Computed properties of NbW3Mo6 (Amm2)

NbW3Mo6 was derived from W2Mo3 (I4/mmm) by replacing 25% of the W by Nb in an ordered pattern.

How was it computed?
The DFT code relaxed the cell in r2SCAN, with the DFT code's soft PAW datasets, plane waves to 500 eV, Gaussian smearing of 0.1 eV. A copy was also relaxed with PBEsol and the machine-learned potential PET-OMat-S.

Computing times, on virtual CPUs of a shared Intel Xeon server
Method | k-points | One run
r2SCAN | 7×7×7 | 3.1 min on 1 CPU
PBEsol | 7×7×7 | 2.3 min on 1 CPU
r2SCAN+SOC | 7×7×7 | 2.3 min on 4 CPUs
PET-OMat-S | n/a | under 1 s on 1 CPU
One run is the wall time to compute the 10-atom cell from scratch, at fixed geometry with those k-points, plus any analysis of its bands, orbitals and charges, which differs between methods.

The density of states is a broadened average over interpolated bands, and can be 20% or more from the value at the Fermi level itself.

Where are the atoms?
The crystal is orthorhombic (Amm2). Its primitive cell in JSON:
{"lattice_angstrom": [[-3.1679, 3.1679, 0.0], [-3.1701, -3.1701, 0.0], [1.5851, 1.5851, 7.9232]], "species": ["Mo", "Mo", "Mo", "Mo", "Mo", "Mo", "Nb", "W", "W", "W"], "fractional": [[0.0, 0.0012, 0.0025], [0.5, 0.5012, 0.0023], [0.0, 0.2004, 0.4009], [0.5, 0.7002, 0.4003], [0.5, 0.2986, 0.5972], [0.0, 0.7986, 0.5972], [0.0, 0.4, 0.8], [0.5, 0.9, 0.8], [0.5, 0.1001, 0.2001], [0.0, 0.5998, 0.1996]]}

What does the calculation predict?
Method | Formation energy (eV/atom) | Volume per atom (Å³) | Bulk modulus (GPa) | Density of states within 0.4 eV of E_F (states/eV per atom)
r2SCAN | −0.047 | 15.91 | n/a | 0.48
PBEsol | −0.049 | 15.62 | 284 | 0.53
PET-OMat-S | −0.046 | 16.12 | 256 | n/a

It has no band gap in r2SCAN, and the states at the Fermi level are mainly Mo d and W d.

What is known of its stability?
At 0 K, r2SCAN finds no imaginary vibration at the zone centre.